Relaxed structures: Sc4Ag2ZnGa

In Sc4Ag2ZnGa, one Sc atom in 16 (next to 4 Ag, 3 Ga and 1 Zn) was replaced by Mg, Hf or Ta. All runs used one cell of 32 atoms, in which the atoms and the lattice relaxed.

Sc4Ag2ZnGa (R-3m), relaxed in PBEsol:
{"group": "R-3m", "cell": {"a": 4.74, "c": 23.247}, "sites": [["Ag", "6c", 0, 0, 0.2516], ["Ga", "3b", 0, 0, 0.5], ["Sc", "6c", 0, 0, 0.125], ["Sc", "6c", 0, 0, 0.3749], ["Zn", "3a", 0, 0, 0]]}

Mg substituting for Sc (next to 4 Ag, 3 Ga and 1 Zn) in Sc4Ag2ZnGa (R-3m), 1 in 16, relaxed in r2SCAN:
{"group": "R3m", "cell": {"a": 9.543, "c": 23.445}, "sites": [["Ag", "3a", 0, 0, 0.2597], ["Ag", "3a", 0, 0, 0.7577], ["Ag", "9b", 0.0098, 0.5049, 0.7443], ["Ag", "9b", 0.0112, 0.5056, 0.25], ["Ga", "3a", 0, 0, 0.5045], ["Ga", "9b", 0.0073, 0.5036, 0.4981], ["Mg", "3a", 0, 0, 0.8798], ["Sc", "3a", 0, 0, 0.1264], ["Sc", "3a", 0, 0, 0.3787], ["Sc", "3a", 0, 0, 0.6284], ["Sc", "9b", 0.0012, 0.5006, 0.1252], ["Sc", "9b", 0.0054, 0.5027, 0.8739], ["Sc", "9b", 0.0056, 0.5028, 0.6225], ["Sc", "9b", 0.0062, 0.5031, 0.3742], ["Zn", "3a", 0, 0, 0.0058], ["Zn", "9b", 0.0103, 0.5051, 0.9981]]}

Mg substituting for Sc (next to 4 Ag, 3 Ga and 1 Zn) in Sc4Ag2ZnGa (R-3m), 1 in 16, relaxed in PBEsol:
{"group": "R3m", "cell": {"a": 9.473, "c": 23.198}, "sites": [["Ag", "3a", 0, 0, 0.2491], ["Ag", "3a", 0, 0, 0.7465], ["Ag", "9b", 0.1677, 0.3354, 0.5862], ["Ag", "9b", 0.1688, 0.3376, 0.0823], ["Ga", "3a", 0, 0, 0.4995], ["Ga", "9b", 0.1674, 0.3349, 0.8338], ["Mg", "3a", 0, 0, 0.1228], ["Sc", "3a", 0, 0, 0.374], ["Sc", "3a", 0, 0, 0.6243], ["Sc", "3a", 0, 0, 0.8749], ["Sc", "9b", 0.0028, 0.5014, 0.8742], ["Sc", "9b", 0.1671, 0.3343, 0.4587], ["Sc", "9b", 0.1678, 0.3356, 0.9586], ["Sc", "9b", 0.1686, 0.3371, 0.7097], ["Zn", "3a", 0, 0, 0.9978], ["Zn", "9b", 0.1687, 0.3374, 0.3336]]}

Hf substituting for Sc (next to 4 Ag, 3 Ga and 1 Zn) in Sc4Ag2ZnGa (R-3m), 1 in 16, relaxed in r2SCAN:
{"group": "R3m", "cell": {"a": 9.544, "c": 23.512}, "sites": [["Ag", "3a", 0, 0, 0.2464], ["Ag", "3a", 0, 0, 0.7416], ["Ag", "9b", 0.1713, 0.3426, 0.0833], ["Ag", "9b", 0.1717, 0.3433, 0.5882], ["Ga", "3a", 0, 0, 0.4958], ["Ga", "9b", 0.1675, 0.335, 0.8348], ["Hf", "3a", 0, 0, 0.8727], ["Sc", "3a", 0, 0, 0.1233], ["Sc", "3a", 0, 0, 0.3722], ["Sc", "3a", 0, 0, 0.6219], ["Sc", "9b", 0.1683, 0.3367, 0.7094], ["Sc", "9b", 0.1688, 0.3375, 0.209], ["Sc", "9b", 0.1689, 0.3377, 0.4587], ["Sc", "9b", 0.169, 0.338, 0.9594], ["Zn", "3a", 0, 0, 0.9939], ["Zn", "9b", 0.1702, 0.3405, 0.3346]]}

Hf substituting for Sc (next to 4 Ag, 3 Ga and 1 Zn) in Sc4Ag2ZnGa (R-3m), 1 in 16, relaxed in PBEsol:
{"group": "R3m", "cell": {"a": 9.464, "c": 23.315}, "sites": [["Ag", "3a", 0, 0, 0.2452], ["Ag", "3a", 0, 0, 0.7411], ["Ag", "9b", 0.1715, 0.343, 0.0842], ["Ag", "9b", 0.1716, 0.3432, 0.5879], ["Ga", "3a", 0, 0, 0.4953], ["Ga", "9b", 0.1682, 0.3364, 0.835], ["Hf", "3a", 0, 0, 0.8722], ["Sc", "3a", 0, 0, 0.1227], ["Sc", "3a", 0, 0, 0.3719], ["Sc", "3a", 0, 0, 0.6216], ["Sc", "9b", 0.1686, 0.3372, 0.7094], ["Sc", "9b", 0.169, 0.3379, 0.2092], ["Sc", "9b", 0.169, 0.338, 0.9595], ["Sc", "9b", 0.1693, 0.3387, 0.4589], ["Zn", "3a", 0, 0, 0.9935], ["Zn", "9b", 0.1707, 0.3413, 0.3348]]}

Ta substituting for Sc (next to 4 Ag, 3 Ga and 1 Zn) in Sc4Ag2ZnGa (R-3m), 1 in 16, relaxed in r2SCAN:
{"group": "R3m", "cell": {"a": 9.502, "c": 23.496}, "sites": [["Ag", "3a", 0, 0, 0.2619], ["Ag", "3a", 0, 0, 0.7538], ["Ag", "9b", 0.0081, 0.504, 0.7448], ["Ag", "9b", 0.0108, 0.5054, 0.249], ["Ga", "3a", 0, 0, 0.5053], ["Ga", "9b", 0.1684, 0.3368, 0.8308], ["Sc", "3a", 0, 0, 0.379], ["Sc", "3a", 0, 0, 0.6279], ["Sc", "3a", 0, 0, 0.8762], ["Sc", "9b", 0.0019, 0.501, 0.3747], ["Sc", "9b", 0.0045, 0.5022, 0.1244], ["Sc", "9b", 0.0053, 0.5026, 0.6237], ["Sc", "9b", 0.0124, 0.5062, 0.8734], ["Ta", "3a", 0, 0, 0.1286], ["Zn", "3a", 0, 0, 0.0094], ["Zn", "9b", 0.0087, 0.5044, 0.9984]]}

Ta substituting for Sc (next to 4 Ag, 3 Ga and 1 Zn) in Sc4Ag2ZnGa (R-3m), 1 in 16, relaxed in PBEsol:
{"group": "R3m", "cell": {"a": 9.413, "c": 23.307}, "sites": [["Ag", "3a", 0, 0, 0.2445], ["Ag", "3a", 0, 0, 0.7377], ["Ag", "9b", 0.1718, 0.3436, 0.588], ["Ag", "9b", 0.1727, 0.3455, 0.0854], ["Ga", "3a", 0, 0, 0.4938], ["Ga", "9b", 0.0013, 0.5006, 0.5028], ["Sc", "3a", 0, 0, 0.1229], ["Sc", "3a", 0, 0, 0.3717], ["Sc", "3a", 0, 0, 0.6205], ["Sc", "9b", 0.1683, 0.3366, 0.9591], ["Sc", "9b", 0.1694, 0.3387, 0.2093], ["Sc", "9b", 0.1698, 0.3396, 0.7096], ["Sc", "9b", 0.1734, 0.3469, 0.46], ["Ta", "3a", 0, 0, 0.8705], ["Zn", "3a", 0, 0, 0.9896], ["Zn", "9b", 0.1716, 0.3433, 0.3353]]}
